Crystal record: YGaTe3 (Cmc21)

YGaTe3 was modelled from ScInTe3 (Cmc21) by replacing In by Ga, then replacing Sc by Y.

How was it computed?
Our DFT code relaxed the cell in r2SCAN+D3(BJ), with our DFT code's soft PAW datasets, plane waves to 500 eV, Gaussian smearing of 0.02 eV. A copy was also relaxed with the hybrid HSE06+D3(BJ) (our DFT code) and rVV10 (our DFT code).

Computing times, on virtual CPUs of a shared AMD EPYC server
Method | k-points | One run
r2SCAN+D3(BJ) (our DFT code) | 6×4×6 | 3 min on 1 CPU
rVV10 (our DFT code) | 6×4×6 | 2 min on 1 CPU
r2SCAN+rVV10 (our DFT code) | 6×4×6 | 99 s on 1 CPU
DD-PBE0 (VASP) | 3×2×3 | not given
HSE06+D3(BJ) (our DFT code) | 4×3×4 | 2.7 min on 2 CPUs
One run is the wall time to compute the 10-atom cell from scratch, at fixed geometry with those k-points, plus any analysis of its bands, orbitals and charges, which differs between methods. One run of DD-PBE0 (VASP) leaves out the run for its permittivity. Semilocal runs correct the energies, forces and stresses of HSE06+D3(BJ) (our DFT code) for a coarse k-mesh, and a single run's time leaves them out.

Spin-orbit coupling is left out of the properties listed below, though the crystal holds Te. HSE06+D3(BJ) (our DFT code): In tests on layered crystals, this functional made a layer's own lattice about 1% too small, and put the layers about 3% too close. The HSE06+D3(BJ) k-mesh is coarse, which can put its gap about 0.05 eV off.

Where are the atoms?
{"space_group": "Cmc21 (No. 36)", "abc_angstrom": [4.257, 22.568, 7.081], "angles": [90, 90, 90], "sites": [["Y", "4a", 0, 0.1645, 0.9921], ["Ga", "4a", 0, 0.6143, 0.408], ["Te", "4a", 0, 0.0581, 0.2662], ["Te", "4a", 0, 0.7216, 0.2499], ["Te", "4a", 0, 0.3992, 0.2702]]}

Y has 6 Te at 3.01 to 3.09 Å; Ga has 4 Te at 2.58 to 2.67 Å.

What is known of its stability?
At 0 K, r2SCAN+D3(BJ) finds no imaginary vibration at the zone centre.

What does the calculation predict?
Property | r2SCAN+D3(BJ) | HSE06+D3(BJ) | rVV10
Band gap (eV) | 0.69 | 0.98 | 0.29
Formation energy (eV/atom) | −1.009 | −0.986 | −0.811
Volume per atom (Å³) | 34.02 | 31.98 | 34.83
Bulk modulus (GPa) | n/a | 32 | 27
Harmonic-mean electron mass (m_e) | 0.283 | 0.273 | n/a
Harmonic-mean hole mass (m_e) | 0.36 | 0.31 | n/a

In r2SCAN+D3(BJ) the gap is direct; the valence edge is mainly Te p; the conduction edge is mainly Ga s, Y d and Te p.